Relaxed structures: HfTi3O8

Shear strain was applied to HfTi3O8 between [001] and [010]. The strain is the decrease of the right angle between them, in hundredths of a radian. Indices refer to the conventional cell of the ordered crystal (C2/m). On the tetragonal axes of the simpler crystal in which Ti and Hf aren't told apart, [001] is of the type <100> and [010] is of the type <001>. Only the atoms relaxed in the strained cells.

HfTi3O8 (C2/m), +1.2% shear strain between [001] and [010], relaxed in r2SCAN (VASP):
{"group": "P-1", "cell": {"a": 4.661, "b": 5.543, "c": 5.544, "alpha": 113.74, "beta": 90.71, "gamma": 90.04}, "sites": [["Hf", "1h", 0.5, 0.5, 0.5], ["O", "2i", 0.1801, 0.3485, 0.6532], ["O", "2i", 0.2001, 0.8455, 0.1561], ["O", "2i", 0.301, 0.8613, 0.6613], ["O", "2i", 0.3012, 0.3369, 0.1366], ["Ti", "1b", 0, 0, 0.5], ["Ti", "1c", 0, 0.5, 0], ["Ti", "1d", 0.5, 0, 0]]}

HfTi3O8 (C2/m), +1.2% shear strain between [001] and [010], relaxed in PBE (VASP):
{"group": "P-1", "cell": {"a": 4.704, "b": 5.587, "c": 5.587, "alpha": 114.08, "beta": 90.71, "gamma": 90.04}, "sites": [["Hf", "1h", 0.5, 0.5, 0.5], ["O", "2i", 0.1805, 0.3482, 0.6534], ["O", "2i", 0.1994, 0.8449, 0.1567], ["O", "2i", 0.301, 0.8614, 0.6621], ["O", "2i", 0.3012, 0.3361, 0.1364], ["Ti", "1b", 0, 0, 0.5], ["Ti", "1c", 0, 0.5, 0], ["Ti", "1d", 0.5, 0, 0]]}

HfTi3O8 (C2/m), +2.4% shear strain between [001] and [010], relaxed in r2SCAN (VASP):
{"group": "P-1", "cell": {"a": 4.661, "b": 5.543, "c": 5.544, "alpha": 113.74, "beta": 91.09, "gamma": 90.41}, "sites": [["Hf", "1h", 0.5, 0.5, 0.5], ["O", "2i", 0.1803, 0.3493, 0.6541], ["O", "2i", 0.2003, 0.8462, 0.157], ["O", "2i", 0.3007, 0.8601, 0.6605], ["O", "2i", 0.3011, 0.336, 0.1355], ["Ti", "1b", 0, 0, 0.5], ["Ti", "1c", 0, 0.5, 0], ["Ti", "1d", 0.5, 0, 0]]}

HfTi3O8 (C2/m), +2.4% shear strain between [001] and [010], relaxed in PBE (VASP):
{"group": "P-1", "cell": {"a": 4.704, "b": 5.587, "c": 5.588, "alpha": 114.08, "beta": 91.09, "gamma": 90.41}, "sites": [["Hf", "1h", 0.5, 0.5, 0.5], ["O", "2i", 0.1806, 0.349, 0.6543], ["O", "2i", 0.1995, 0.8457, 0.1575], ["O", "2i", 0.3008, 0.8603, 0.6612], ["O", "2i", 0.3011, 0.3352, 0.1353], ["Ti", "1b", 0, 0, 0.5], ["Ti", "1c", 0, 0.5, 0], ["Ti", "1d", 0.5, 0, 0]]}

HfTi3O8 (C2/m), +3.6% shear strain between [001] and [010], relaxed in r2SCAN (VASP):
{"group": "P-1", "cell": {"a": 4.661, "b": 5.543, "c": 5.544, "alpha": 113.74, "beta": 91.46, "gamma": 90.79}, "sites": [["Hf", "1h", 0.5, 0.5, 0.5], ["O", "2i", 0.1805, 0.3501, 0.6551], ["O", "2i", 0.2006, 0.8469, 0.1579], ["O", "2i", 0.3003, 0.8589, 0.6597], ["O", "2i", 0.301, 0.335, 0.1345], ["Ti", "1b", 0, 0, 0.5], ["Ti", "1c", 0, 0.5, 0], ["Ti", "1d", 0.5, 0, 0]]}

HfTi3O8 (C2/m), +3.6% shear strain between [001] and [010], relaxed in PBE (VASP):
{"group": "P-1", "cell": {"a": 4.704, "b": 5.587, "c": 5.588, "alpha": 114.07, "beta": 91.46, "gamma": 90.78}, "sites": [["Hf", "1h", 0.5, 0.5, 0.5], ["O", "2i", 0.1809, 0.3498, 0.6552], ["O", "2i", 0.1998, 0.8464, 0.1584], ["O", "2i", 0.3005, 0.8591, 0.6603], ["O", "2i", 0.301, 0.3342, 0.1343], ["Ti", "1b", 0, 0, 0.5], ["Ti", "1c", 0, 0.5, 0], ["Ti", "1d", 0.5, 0, 0]]}
